Hexagonal TaPt3 from first principles

This crystal was built from TaAu3 (P-6m2) by replacing Au by Zn, then replacing Zn by Pt.

We optimised the atoms and lattice with plane-wave r2SCAN in our DFT code, keeping the symmetry. We then ran RPA@r2SCAN (VASP) on the result. For comparison we relaxed it with the hybrid HSE06 (our DFT code) and PBEsol (our DFT code).

Computing times, on virtual CPUs of a shared AMD EPYC server
Method | k-points | One run
r2SCAN (our DFT code) | 14×14×4 | 38 s on 1 CPU
r2SCAN (GPAW) | 14×14×4 | not given
PBEsol (our DFT code) | 14×14×4 | 22 s on 1 CPU
mBEEF (VASP) | 14×14×4 | not given
r2SCAN+SOC (our DFT code) | 14×14×4 | 61 s on 1 CPU
HSE06 (our DFT code) | 13×13×4 | 43 s on 4 CPUs
HISS (our DFT code) | 13×13×4 | 54 s on 4 CPUs
RPA@r2SCAN (VASP) | n/a | not given
One run is the wall time to compute the 4-atom cell from scratch, at fixed geometry with those k-points, plus any analysis of its bands, orbitals and charges, which differs between methods. The RPA's time for a cell covers about twenty starts of its program, on the primitive cell and several k-meshes, which count as one run.

The RPA's numerical error is about 5 meV per atom in a crystal with a clear gap and 15 in one without, or at times three times that, so it doesn't resolve smaller differences. HSE06 tends to make a metal's bands too wide and its moments too large, so a GGA is often nearer to measurement. The density of states is a broadened average over interpolated bands, and can be 20% or more from the value at the Fermi level itself.

{"space_group": "P-6m2 (No. 187)", "abc_angstrom": [2.825, 2.825, 9.19], "angles": [90, 90, 120], "sites": [["Ta", "1e", 0.6667, 0.3333, 0], ["Pt", "1f", 0.6667, 0.3333, 0.5], ["Pt", "2g", 0, 0, 0.2399]]}

Property | r2SCAN | HSE06 | PBEsol | RPA@r2SCAN
Formation energy (eV/atom) | −0.360 | −0.423 | −0.342 | −0.361
Volume per atom (Å³) | 15.88 | 15.79 | 15.59 | n/a
Density of states within 0.4 eV of E_F (states/eV per atom) | 0.62 | 0.43 | 0.69 | n/a

It has no band gap in r2SCAN, and the states at the Fermi level are mainly Pt d. It has none in HSE06 or HISS either.

At 0 K, the machine-learned potential MACE-MPA-0 finds no imaginary vibration in a supercell of 64 atoms.